Relaxed structures: PbSe

The amount of Na in PbSe was varied, by putting it in place of one Pb atom in cells of 54, 32 and 16 atoms. In each cell the atoms and the lattice relaxed.

PbSe (Fm-3m), relaxed in SOGGA (VASP):
{"group": "Fm-3m", "cell": {"a": 6.072}, "sites": [["Pb", "4a", 0, 0, 0], ["Se", "4b", 0, 0, 0.5]]}

Na substituting for Pb in PbSe (Fm-3m), 3.7% Na, relaxed in r2SCAN (our DFT code):
{"group": "Fm-3m", "cell": {"a": 18.466}, "sites": [["Na", "4a", 0, 0, 0], ["Pb", "24e", 0, 0, 0.3331], ["Pb", "32f", 0.1661, 0.1661, 0.3339], ["Pb", "48h", 0, 0.1648, 0.1648], ["Se", "4b", 0, 0, 0.5], ["Se", "24e", 0, 0, 0.1665], ["Se", "32f", 0.1668, 0.1668, 0.1668], ["Se", "48i", 0, 0.1672, 0.3328]]}

Na substituting for Pb in PbSe (Fm-3m), 3.7% Na, relaxed in PBEsol (our DFT code):
{"group": "Fm-3m", "cell": {"a": 18.244}, "sites": [["Na", "4a", 0, 0, 0], ["Pb", "24e", 0, 0, 0.3332], ["Pb", "32f", 0.1662, 0.1662, 0.3338], ["Pb", "48h", 0, 0.165, 0.165], ["Se", "4b", 0, 0, 0.5], ["Se", "24e", 0, 0, 0.1668], ["Se", "32f", 0.1669, 0.1669, 0.1669], ["Se", "48i", 0, 0.1674, 0.3326]]}

Na substituting for Pb in PbSe (Fm-3m), 3.7% Na, relaxed in SOGGA (VASP):
{"group": "Fm-3m", "cell": {"a": 18.152}, "sites": [["Na", "4a", 0, 0, 0], ["Pb", "24e", 0, 0, 0.3332], ["Pb", "32f", 0.1662, 0.1662, 0.3338], ["Pb", "48h", 0, 0.165, 0.165], ["Se", "4b", 0, 0, 0.5], ["Se", "24e", 0, 0, 0.1668], ["Se", "32f", 0.1669, 0.1669, 0.1669], ["Se", "48i", 0, 0.1675, 0.3325]]}

Na substituting for Pb in PbSe (Fm-3m), 3.7% Na, relaxed in r2SCAN+rVV10 (our DFT code):
{"group": "Fm-3m", "cell": {"a": 18.353}, "sites": [["Na", "4a", 0, 0, 0], ["Pb", "24e", 0, 0, 0.333], ["Pb", "32f", 0.1661, 0.1661, 0.3339], ["Pb", "48h", 0, 0.1649, 0.1649], ["Se", "4b", 0, 0, 0.5], ["Se", "24e", 0, 0, 0.166], ["Se", "32f", 0.1669, 0.1669, 0.1669], ["Se", "48i", 0, 0.1673, 0.3327]]}

Na substituting for Pb in PbSe (Fm-3m), 6.25% Na, relaxed in r2SCAN (our DFT code):
{"group": "Im-3m", "cell": {"a": 12.293}, "sites": [["Na", "2a", 0, 0, 0], ["Pb", "6b", 0, 0, 0.5], ["Pb", "24h", 0, 0.248, 0.248], ["Se", "8c", 0.25, 0.25, 0.25], ["Se", "12d", 0, 0.25, 0.5], ["Se", "12e", 0, 0, 0.2487]]}

Na substituting for Pb in PbSe (Fm-3m), 6.25% Na, relaxed in PBEsol (our DFT code):
{"group": "Im-3m", "cell": {"a": 12.151}, "sites": [["Na", "2a", 0, 0, 0], ["Pb", "6b", 0, 0, 0.5], ["Pb", "24h", 0, 0.2482, 0.2482], ["Se", "8c", 0.25, 0.25, 0.25], ["Se", "12d", 0, 0.25, 0.5], ["Se", "12e", 0, 0, 0.2489]]}

Na substituting for Pb in PbSe (Fm-3m), 6.25% Na, relaxed in SOGGA (VASP):
{"group": "Im-3m", "cell": {"a": 12.092}, "sites": [["Na", "2a", 0, 0, 0], ["Pb", "6b", 0, 0, 0.5], ["Pb", "24h", 0, 0.2483, 0.2483], ["Se", "8c", 0.25, 0.25, 0.25], ["Se", "12d", 0, 0.25, 0.5], ["Se", "12e", 0, 0, 0.2488]]}

Na substituting for Pb in PbSe (Fm-3m), 6.25% Na, relaxed in r2SCAN+rVV10 (our DFT code):
{"group": "Im-3m", "cell": {"a": 12.218}, "sites": [["Na", "2a", 0, 0, 0], ["Pb", "6b", 0, 0, 0.5], ["Pb", "24h", 0, 0.248, 0.248], ["Se", "8c", 0.25, 0.25, 0.25], ["Se", "12d", 0, 0.25, 0.5], ["Se", "12e", 0, 0, 0.2481]]}

Na substituting for Pb in PbSe (Fm-3m), 6.25% Na, relaxed in HSE06 (our DFT code):
{"group": "Im-3m", "cell": {"a": 12.281}, "sites": [["Na", "2a", 0, 0, 0], ["Pb", "6b", 0, 0, 0.5], ["Pb", "24h", 0, 0.248, 0.248], ["Se", "8c", 0.25, 0.25, 0.25], ["Se", "12d", 0, 0.25, 0.5], ["Se", "12e", 0, 0, 0.2497]]}

Na substituting for Pb in PbSe (Fm-3m), 12.5% Na, relaxed in r2SCAN (our DFT code):
{"group": "Fm-3m", "cell": {"a": 12.232}, "sites": [["Na", "4a", 0, 0, 0], ["Pb", "4b", 0, 0, 0.5], ["Pb", "24d", 0, 0.25, 0.25], ["Se", "8c", 0.25, 0.25, 0.25], ["Se", "24e", 0, 0, 0.248]]}

Na substituting for Pb in PbSe (Fm-3m), 12.5% Na, relaxed in PBEsol (our DFT code):
{"group": "Fm-3m", "cell": {"a": 12.095}, "sites": [["Na", "4a", 0, 0, 0], ["Pb", "4b", 0, 0, 0.5], ["Pb", "24d", 0, 0.25, 0.25], ["Se", "8c", 0.25, 0.25, 0.25], ["Se", "24e", 0, 0, 0.2483]]}

Na substituting for Pb in PbSe (Fm-3m), 12.5% Na, relaxed in LDA (GPAW):
{"group": "Fm-3m", "cell": {"a": 11.951}, "sites": [["Na", "4a", 0, 0, 0], ["Pb", "4b", 0, 0, 0.5], ["Pb", "24d", 0, 0.25, 0.25], ["Se", "8c", 0.25, 0.25, 0.25], ["Se", "24e", 0, 0, 0.2476]]}

Na substituting for Pb in PbSe (Fm-3m), 12.5% Na, relaxed in SOGGA (VASP):
{"group": "Fm-3m", "cell": {"a": 12.034}, "sites": [["Na", "4a", 0, 0, 0], ["Pb", "4b", 0, 0, 0.5], ["Pb", "24d", 0, 0.25, 0.25], ["Se", "8c", 0.25, 0.25, 0.25], ["Se", "24e", 0, 0, 0.2481]]}

Na substituting for Pb in PbSe (Fm-3m), 12.5% Na, relaxed in r2SCAN+rVV10 (our DFT code):
{"group": "Fm-3m", "cell": {"a": 12.155}, "sites": [["Na", "4a", 0, 0, 0], ["Pb", "4b", 0, 0, 0.5], ["Pb", "24d", 0, 0.25, 0.25], ["Se", "8c", 0.25, 0.25, 0.25], ["Se", "24e", 0, 0, 0.2475]]}

Na substituting for Pb in PbSe (Fm-3m), 12.5% Na, relaxed in HSE06 (VASP):
{"group": "Fm-3m", "cell": {"a": 12.207}, "sites": [["Na", "4a", 0, 0, 0], ["Pb", "4b", 0, 0, 0.5], ["Pb", "24d", 0, 0.25, 0.25], ["Se", "8c", 0.25, 0.25, 0.25], ["Se", "24e", 0, 0, 0.2482]]}
